Relaxed structures: AlN

A uniaxial stress strained AlN along [11-20]. Positive strain is tensile. The atoms and the rest of the lattice relaxed, so that the only stress is the imposed one.

AlN (P63mc), +0.8% uniaxial strain along [11-20], relaxed in PBEsol (VASP):
{"group": "Cmc2_1", "cell": {"a": 3.139, "b": 5.38, "c": 4.975}, "sites": [["Al", "4a", 0, 0.333, 0.0014], ["N", "4a", 0, 0.3323, 0.6186]]}

AlN (P63mc), +1.6% uniaxial strain along [11-20], relaxed in PBEsol (VASP):
{"group": "Cmc2_1", "cell": {"a": 3.163, "b": 5.366, "c": 4.966}, "sites": [["Al", "4a", 0, 0.3327, 0.0018], ["N", "4a", 0, 0.3313, 0.6182]]}

AlN (P63mc), +2.4% uniaxial strain along [11-20], relaxed in PBEsol (VASP):
{"group": "Cmc2_1", "cell": {"a": 3.188, "b": 5.353, "c": 4.957}, "sites": [["Al", "4a", 0, 0.3324, 0.0023], ["N", "4a", 0, 0.3302, 0.6177]]}

AlN (P63mc), +2.4% uniaxial strain along [11-20], other dimensions held, relaxed in PBEsol (VASP):
{"group": "Cmc2_1", "cell": {"a": 3.188, "b": 5.393, "c": 4.984}, "sites": [["Al", "4a", 0, 0.3327, 0.002], ["N", "4a", 0, 0.331, 0.618]]}
